Relaxed structures: NaAlSi

A uniaxial stress strained NaAlSi along [001]. Positive strain is tensile. The atoms and the rest of the lattice relaxed, so that the only stress is the imposed one.

NaAlSi (P4/nmm), relaxed in vdW-DF-cx (SIESTA):
{"group": "P4/nmm", "origin": 2, "cell": {"a": 4.137, "c": 7.335}, "sites": [["Al", "2a", 0.25, 0.75, 0], ["Na", "2c", 0.25, 0.25, 0.3618], ["Si", "2c", 0.25, 0.25, 0.7886]]}

NaAlSi (P4/nmm), -0.75% uniaxial strain along [001], relaxed in PBEsol (VASP):
{"group": "P4/nmm", "origin": 2, "cell": {"a": 4.108, "c": 7.243}, "sites": [["Al", "2a", 0.25, 0.75, 0], ["Na", "2c", 0.25, 0.25, 0.3635], ["Si", "2c", 0.25, 0.25, 0.7893]]}

NaAlSi (P4/nmm), -0.75% uniaxial strain along [001], relaxed in LDA (GPAW):
{"group": "P4/nmm", "origin": 2, "cell": {"a": 4.072, "c": 7.14}, "sites": [["Al", "2a", 0.25, 0.75, 0], ["Na", "2c", 0.25, 0.25, 0.364], ["Si", "2c", 0.25, 0.25, 0.7873]]}

NaAlSi (P4/nmm), +0.75% uniaxial strain along [001], relaxed in PBEsol (VASP):
{"group": "P4/nmm", "origin": 2, "cell": {"a": 4.098, "c": 7.353}, "sites": [["Al", "2a", 0.25, 0.75, 0], ["Na", "2c", 0.25, 0.25, 0.3632], ["Si", "2c", 0.25, 0.25, 0.791]]}

NaAlSi (P4/nmm), +0.75% uniaxial strain along [001], relaxed in LDA (GPAW):
{"group": "P4/nmm", "origin": 2, "cell": {"a": 4.061, "c": 7.248}, "sites": [["Al", "2a", 0.25, 0.75, 0], ["Na", "2c", 0.25, 0.25, 0.3639], ["Si", "2c", 0.25, 0.25, 0.7889]]}

NaAlSi (P4/nmm), +1.5% uniaxial strain along [001], relaxed in PBEsol (VASP):
{"group": "P4/nmm", "origin": 2, "cell": {"a": 4.094, "c": 7.408}, "sites": [["Al", "2a", 0.25, 0.75, 0], ["Na", "2c", 0.25, 0.25, 0.3628], ["Si", "2c", 0.25, 0.25, 0.7919]]}

NaAlSi (P4/nmm), +1.5% uniaxial strain along [001], relaxed in LDA (GPAW):
{"group": "P4/nmm", "origin": 2, "cell": {"a": 4.056, "c": 7.302}, "sites": [["Al", "2a", 0.25, 0.75, 0], ["Na", "2c", 0.25, 0.25, 0.3637], ["Si", "2c", 0.25, 0.25, 0.7897]]}

NaAlSi (P4/nmm), +1.5% uniaxial strain along [001], relaxed in r2SCAN (GPAW):
{"group": "P4/nmm", "origin": 2, "cell": {"a": 4.105, "c": 7.438}, "sites": [["Al", "2a", 0.25, 0.75, 0], ["Na", "2c", 0.25, 0.25, 0.3619], ["Si", "2c", 0.25, 0.25, 0.7938]]}

NaAlSi (P4/nmm), +1.5% uniaxial strain along [001], relaxed in vdW-DF-cx (SIESTA):
{"group": "P4/nmm", "origin": 2, "cell": {"a": 4.129, "c": 7.445}, "sites": [["Al", "2a", 0.25, 0.75, 0], ["Na", "2c", 0.25, 0.25, 0.3612], ["Si", "2c", 0.25, 0.25, 0.7903]]}

NaAlSi (P4/nmm), +1.5% uniaxial strain along [001], other dimensions held, relaxed in PBEsol (VASP):
{"group": "P4/nmm", "origin": 2, "cell": {"a": 4.102, "c": 7.408}, "sites": [["Al", "2a", 0.25, 0.75, 0], ["Na", "2c", 0.25, 0.25, 0.3627], ["Si", "2c", 0.25, 0.25, 0.7921]]}

NaAlSi (P4/nmm), +1.5% uniaxial strain along [001], other dimensions held, relaxed in LDA (GPAW):
{"group": "P4/nmm", "origin": 2, "cell": {"a": 4.066, "c": 7.302}, "sites": [["Al", "2a", 0.25, 0.75, 0], ["Na", "2c", 0.25, 0.25, 0.3635], ["Si", "2c", 0.25, 0.25, 0.7901]]}
